Relaxed structures: InGaSb2

Films of InGaSb2 with (11-20) faces were cut to different thicknesses. Each has the bulk's composition, and bare surfaces. Indices refer to the conventional cell of the ordered crystal (R3m). On the cubic axes of the simpler crystal in which Ga and In aren't told apart, (11-20) is of the type {110}. The in-plane lattice was held at the bulk's, and all atoms relaxed.

InGaSb2 (R3m), relaxed in r2SCAN (VASP):
{"group": "R3m", "cell": {"a": 4.487, "c": 22.061}, "sites": [["Ga", "3a", 0, 0, 0.5], ["In", "3a", 0, 0, 0.9994], ["Sb", "3a", 0, 0, 0.3796], ["Sb", "3a", 0, 0, 0.8709]]}

The (11-20) surface of InGaSb2 (R3m), 4.5 Å film, relaxed in r2SCAN (VASP):
8
Lattice="7.7976 0.0015 0 -2.5832 7.3295 0 0 0 15.2332" pbc="T T F"
Sb 6.204 1.005 6.095
Sb 1.205 4.772 6.31
In -1.107 3.493 7.334
Ga 1.532 7.223 7.275
In -2.399 7.158 7.899
Ga 2.823 3.559 7.958
Sb 2.497 1.107 8.923
Sb 4.913 4.67 9.138

The (11-20) surface of InGaSb2 (R3m), 6.7 Å film, relaxed in r2SCAN (VASP):
12
Lattice="7.7976 0.0015 0 -2.5832 7.3295 0 0 0 17.4663" pbc="T T F"
Sb 6.42 0.819 6.14
Sb 1.444 4.633 6.321
In -1.099 3.522 6.863
Ga 1.524 7.202 6.997
In 7.528 0.187 8.733
Sb 2.477 1.105 8.733
Ga 2.37 3.84 8.733
Sb 4.929 4.672 8.733
Ga 1.524 7.202 10.469
In -1.099 3.522 10.604
Sb 1.444 4.633 11.145
Sb 6.42 0.819 11.326

The (11-20) surface of InGaSb2 (R3m), 8.9 Å film, relaxed in r2SCAN (VASP):
16
Lattice="7.7976 0.0015 0 -2.5832 7.3295 0 0 0 19.6995" pbc="T T F"
Sb 6.398 0.837 6.026
Sb 1.447 4.626 6.359
In -1.054 3.456 7.001
Ga 1.595 7.185 7.075
In 7.655 0.104 8.481
Ga 2.468 3.766 8.68
Sb 2.544 1.054 8.78
Sb 4.996 4.631 8.847
Sb 6.287 0.966 10.853
Sb 1.252 4.719 10.919
Ga 3.76 0.102 11.019
In 6.363 3.769 11.218
Ga 2.886 3.521 12.625
In -2.345 7.121 12.699
Sb 2.738 0.961 13.34
Sb 5.106 4.502 13.674
